Relaxed structures: V3GeC

In V3GeC, every Ge atom was replaced by Sn or Pb. Each began in the structure of V3GeC, and the atoms and the lattice relaxed within its symmetry.

V3GeC (Cmcm), relaxed in r2SCAN (VASP):
{"group": "Cmcm", "cell": {"a": 3.063, "b": 9.947, "c": 7.822}, "sites": [["C", "4a", 0, 0, 0], ["Ge", "4c", 0, 0.256, 0.25], ["V", "4c", 0, 0.0418, 0.75], ["V", "8f", 0, 0.37, 0.5484]]}

V3GeC (Cmcm), relaxed in PBEsol (Quantum ESPRESSO):
{"group": "Cmcm", "cell": {"a": 3.029, "b": 9.909, "c": 7.794}, "sites": [["C", "4a", 0, 0, 0], ["Ge", "4c", 0, 0.2549, 0.25], ["V", "4c", 0, 0.0417, 0.75], ["V", "8f", 0, 0.3705, 0.5467]]}

V3SnC (Cmcm), relaxed in PBEsol (Quantum ESPRESSO):
{"group": "Cmcm", "cell": {"a": 3.029, "b": 11.014, "c": 7.968}, "sites": [["C", "4a", 0, 0, 0], ["Sn", "4c", 0, 0.2615, 0.25], ["V", "4c", 0, 0.0243, 0.75], ["V", "8f", 0, 0.3863, 0.5466]]}

V3PbC (Cmcm), relaxed in PBEsol (Quantum ESPRESSO):
{"group": "Cmcm", "cell": {"a": 3.08, "b": 11.723, "c": 7.771}, "sites": [["C", "4a", 0, 0, 0], ["Pb", "4c", 0, 0.2626, 0.25], ["V", "4c", 0, 0.0333, 0.75], ["V", "8f", 0, 0.3975, 0.5566]]}

V3PbC (Cmcm), held on the lattice of V3GeC, relaxed in r2SCAN (VASP):
{"group": "Cmcm", "cell": {"a": 3.063, "b": 9.947, "c": 7.822}, "sites": [["C", "4a", 0, 0, 0], ["Pb", "4c", 0, 0.263, 0.25], ["V", "4c", 0, 0.0208, 0.75], ["V", "8f", 0, 0.3812, 0.5475]]}

V3PbC (Cmcm), held on the lattice of V3GeC, relaxed in PBEsol (Quantum ESPRESSO):
{"group": "Cmcm", "cell": {"a": 3.029, "b": 9.91, "c": 7.794}, "sites": [["C", "4a", 0, 0, 0], ["Pb", "4c", 0, 0.2622, 0.25], ["V", "4c", 0, 0.0213, 0.75], ["V", "8f", 0, 0.3806, 0.5458]]}
